Crystal record: CuPb4S2Te3 (I4mm)

CuPb4S2Te3 was built from SnGe4S2Te3 (I4mm; itself made from GeTe by substitution) by replacing Ge by Pb, then replacing Sn by Cu.

Method
PBEsol: plane-wave DFT (VASP), gave the structure
PET-OMat-S: machine-learned potential, relaxed for itself

Computing times, on virtual CPUs of a shared AMD EPYC server
Method | k-points | One run
PBEsol (VASP) | 8×8×8 | 2.5 min on 8 CPUs
r2SCAN (VASP) | 8×8×8 | 6.6 min on 12 CPUs
PET-OMat-S | n/a | under 1 s on 1 CPU
One run is the wall time to compute the 10-atom cell from scratch, at fixed geometry with those k-points, plus any analysis of its bands, orbitals and charges, which differs between methods.

An atom moved by 1.1 Å as the cell relaxed, so its bonds may not be those that it was built with. A machine-learned potential finds that this structure, once disturbed, distorts and gains at least 62 meV per atom. The formation energy's elemental references include the S8 molecule. The density of states is a broadened average over interpolated bands, and can be 20% or more from the value at the Fermi level itself.

Properties
Formation energy (eV/atom): PBEsol gives −0.228, PET-OMat-S gives −0.264
Volume per atom (Å³): PBEsol gives 28.52, PET-OMat-S gives 30.17
Density of states at E_F (states/eV per atom): PBEsol gives 0.38

It has no band gap in PBEsol.

Stability
At 0 K, PET-OMat-S finds it unstable, with imaginary vibration at the zone centre (down to 67i cm⁻¹).

Structure
Tetragonal, I4mm (No. 107), with a = 4.203 Å, c = 32.287 Å
S 2a (0, 0, 0.6925), 2a (0, 0, 0.2890)
Pb 2a (0, 0, 0.0043), 2a (0, 0, 0.1965), 2a (0, 0, 0.7820), 2a (0, 0, 0.3759)
Cu 2a (0, 0, 0.6156)
Te 2a (0, 0, 0.1053), 2a (0, 0, 0.9044), 2a (0, 0, 0.5345)